Relaxed structures: AuSbTe2

In AuSbTe2, every Au atom was replaced by Cu, Ag or Hg. Each began in the structure of AuSbTe2, and the atoms and the lattice relaxed within its symmetry.

AuSbTe2 (Amm2), unstable to distortion according to a learned potential, relaxed in PBEsol (VASP):
{"group": "Amm2", "cell": {"a": 4.162, "b": 5.867, "c": 8.572}, "sites": [["Au", "2a", 0, 0, 0.0005], ["Sb", "2b", 0.5, 0, 0.7858], ["Te", "2a", 0, 0, 0.5113], ["Te", "2b", 0.5, 0, 0.2155]]}

AuSbTe2 (Amm2), unstable to distortion according to a learned potential, relaxed in mBEEF (VASP):
{"group": "Amm2", "cell": {"a": 4.162, "b": 5.86, "c": 8.502}, "sites": [["Au", "2a", 0, 0, 0.0016], ["Sb", "2b", 0.5, 0, 0.786], ["Te", "2a", 0, 0, 0.5099], ["Te", "2b", 0.5, 0, 0.2156]]}

AuSbTe2 (Amm2), unstable to distortion according to a learned potential, relaxed in LDA (SIESTA):
{"group": "Amm2", "cell": {"a": 4.196, "b": 5.882, "c": 8.516}, "sites": [["Au", "2a", 0, 0, 0.9997], ["Sb", "2b", 0.5, 0, 0.7838], ["Te", "2a", 0, 0, 0.5116], ["Te", "2b", 0.5, 0, 0.2178]]}

CuSbTe2 (Amm2), unstable to distortion according to a learned potential, relaxed in PBEsol (VASP):
{"group": "Amm2", "cell": {"a": 3.983, "b": 5.712, "c": 8.559}, "sites": [["Cu", "2a", 0, 0, 0.0042], ["Sb", "2b", 0.5, 0, 0.7937], ["Te", "2a", 0, 0, 0.5145], ["Te", "2b", 0.5, 0, 0.2006]]}

CuSbTe2 (Amm2), unstable to distortion according to a learned potential, relaxed in mBEEF (VASP):
{"group": "Amm2", "cell": {"a": 3.999, "b": 5.733, "c": 8.471}, "sites": [["Cu", "2a", 0, 0, 0.0057], ["Sb", "2b", 0.5, 0, 0.7906], ["Te", "2a", 0, 0, 0.5135], ["Te", "2b", 0.5, 0, 0.2032]]}

CuSbTe2 (Amm2), unstable to distortion according to a learned potential, relaxed in LDA (SIESTA):
{"group": "Amm2", "cell": {"a": 3.992, "b": 5.715, "c": 8.549}, "sites": [["Cu", "2a", 0, 0, 0.0037], ["Sb", "2b", 0.5, 0, 0.7932], ["Te", "2a", 0, 0, 0.5146], ["Te", "2b", 0.5, 0, 0.2015]]}

AgSbTe2 (Amm2), relaxed in r2SCAN (VASP):
{"group": "Amm2", "cell": {"a": 4.278, "b": 6.074, "c": 8.61}, "sites": [["Ag", "2a", 0, 0, 0.004], ["Sb", "2b", 0.5, 0, 0.7633], ["Te", "2a", 0, 0, 0.5177], ["Te", "2b", 0.5, 0, 0.2279]]}

AgSbTe2 (Amm2), relaxed in mBEEF (VASP):
{"group": "Amm2", "cell": {"a": 4.252, "b": 6.043, "c": 8.414}, "sites": [["Ag", "2a", 0, 0, 0.0039], ["Sb", "2b", 0.5, 0, 0.764], ["Te", "2a", 0, 0, 0.5138], ["Te", "2b", 0.5, 0, 0.2313]]}

AgSbTe2 (Amm2), relaxed in LDA (SIESTA):
{"group": "Amm2", "cell": {"a": 4.238, "b": 5.934, "c": 8.462}, "sites": [["Ag", "2a", 0, 0, 0.0022], ["Sb", "2b", 0.5, 0, 0.7744], ["Te", "2a", 0, 0, 0.5146], ["Te", "2b", 0.5, 0, 0.2218]]}

HgSbTe2 (Amm2), relaxed in PBEsol (VASP):
{"group": "Amm2", "cell": {"a": 4.277, "b": 6.148, "c": 8.762}, "sites": [["Hg", "2a", 0, 0, 0.0016], ["Sb", "2b", 0.5, 0, 0.7542], ["Te", "2a", 0, 0, 0.5166], ["Te", "2b", 0.5, 0, 0.2406]]}

HgSbTe2 (Amm2), relaxed in mBEEF (VASP):
{"group": "Amm2", "cell": {"a": 4.285, "b": 6.165, "c": 8.767}, "sites": [["Hg", "2a", 0, 0, 0.0023], ["Sb", "2b", 0.5, 0, 0.7513], ["Te", "2a", 0, 0, 0.5162], ["Te", "2b", 0.5, 0, 0.2433]]}

HgSbTe2 (Amm2), relaxed in LDA (SIESTA):
{"group": "Amm2", "cell": {"a": 4.263, "b": 6.127, "c": 8.729}, "sites": [["Hg", "2a", 0, 0, 0.0005], ["Sb", "2b", 0.5, 0, 0.7605], ["Te", "2a", 0, 0, 0.517], ["Te", "2b", 0.5, 0, 0.235]]}

AgSbTe2 (Amm2), held on the lattice of AuSbTe2, relaxed in r2SCAN (VASP):
{"group": "Amm2", "cell": {"a": 4.198, "b": 5.92, "c": 8.709}, "sites": [["Ag", "2a", 0, 0, 0.0018], ["Sb", "2b", 0.5, 0, 0.7683], ["Te", "2a", 0, 0, 0.5181], ["Te", "2b", 0.5, 0, 0.2248]]}

AgSbTe2 (Amm2), held on the lattice of AuSbTe2, relaxed in PBEsol (VASP):
{"group": "Amm2", "cell": {"a": 4.162, "b": 5.867, "c": 8.573}, "sites": [["Ag", "2a", 0, 0, 0.0022], ["Sb", "2b", 0.5, 0, 0.7745], ["Te", "2a", 0, 0, 0.5146], ["Te", "2b", 0.5, 0, 0.2217]]}

AgSbTe2 (Amm2), held on the lattice of AuSbTe2, relaxed in mBEEF (VASP):
{"group": "Amm2", "cell": {"a": 4.162, "b": 5.86, "c": 8.502}, "sites": [["Ag", "2a", 0, 0, 0.0023], ["Sb", "2b", 0.5, 0, 0.7695], ["Te", "2a", 0, 0, 0.5137], ["Te", "2b", 0.5, 0, 0.2276]]}

AgSbTe2 (Amm2), held on the lattice of AuSbTe2, relaxed in LDA (SIESTA):
{"group": "Amm2", "cell": {"a": 4.196, "b": 5.883, "c": 8.517}, "sites": [["Ag", "2a", 0, 0, 0.0017], ["Sb", "2b", 0.5, 0, 0.7752], ["Te", "2a", 0, 0, 0.5145], ["Te", "2b", 0.5, 0, 0.2215]]}
